Tetragonal Ba2SrNP from first principles

Ba2SrNP was modelled from Ba2SrNBi (P4/mmm) by replacing Bi by P.

We optimised the atoms and lattice with plane-wave r2SCAN in our DFT code, keeping the symmetry. For comparison we relaxed it with the hybrid HSE06 (VASP) and PBEsol (our DFT code).

Computing times, on virtual CPUs of a shared Intel Xeon server
Method | k-points | One run
r2SCAN (our DFT code) | 5×5×5 | 45 s on 1 CPU
r2SCAN (VASP) | 5×5×5 | not given
PBEsol (our DFT code) | 5×5×5 | 31 s on 1 CPU
r2SCAN+SOC (VASP) | 5×5×5 | not given
HISS+SOC (our DFT code) | 3×3×3 | 3 min on 1 CPU
HSE06 (VASP) | 3×3×3 | not given
One run is the wall time to compute the 5-atom cell from scratch, at fixed geometry with those k-points, plus any analysis of its bands, orbitals and charges, which differs between methods. Semilocal runs correct the energies, forces and stresses of HISS+SOC (our DFT code) and HSE06 (VASP) for a coarse k-mesh, and a single run's time leaves them out.

A machine-learned potential finds that this structure, once disturbed, distorts and gains at least 130 meV per atom. The formation energy's elemental references include orthorhombic P. The HSE06 k-mesh is coarse, which can put its gap about 0.1 eV off.

The crystal is tetragonal (P4/mmm). Its primitive cell in JSON:
{"lattice_angstrom": [[5.3745, 0.0, 0.0], [0.0, 5.3745, 0.0], [0.0, 0.0, 5.0907]], "species": ["N", "Sr", "Ba", "Ba", "P"], "fractional": [[0.0, 0.0, 0.5], [0.0, 0.0, 0.0], [0.0, 0.5, 0.5], [0.5, 0.0, 0.5], [0.5, 0.5, 0.0]]}

Ba has 2 N at 2.69 and 4 P at 3.70 Å; Sr has 2 N at 2.55 and 4 P at 3.80 Å.

Property | Method and value
Band gap (eV) | r2SCAN gives 0.00, HSE06 gives 0.44, PBEsol gives 0.00
Formation energy (eV/atom) | r2SCAN gives −0.868, HSE06 gives −0.734, PBEsol gives −0.734
Volume per atom (Å³) | r2SCAN gives 29.41, HSE06 gives 29.32, PBEsol gives 28.42
Bulk modulus (GPa) | PBEsol gives 46
Harmonic-mean electron mass (m_e) | HSE06 gives 0.213
Harmonic-mean hole mass (m_e) | HSE06 gives 0.38

It has no band gap in r2SCAN. The hybrid HISS+SOC in our DFT code disagrees on the band gap, giving 0.75 eV.

At 0 K, r2SCAN finds it unstable, with imaginary vibration at the zone centre (down to 94i cm⁻¹).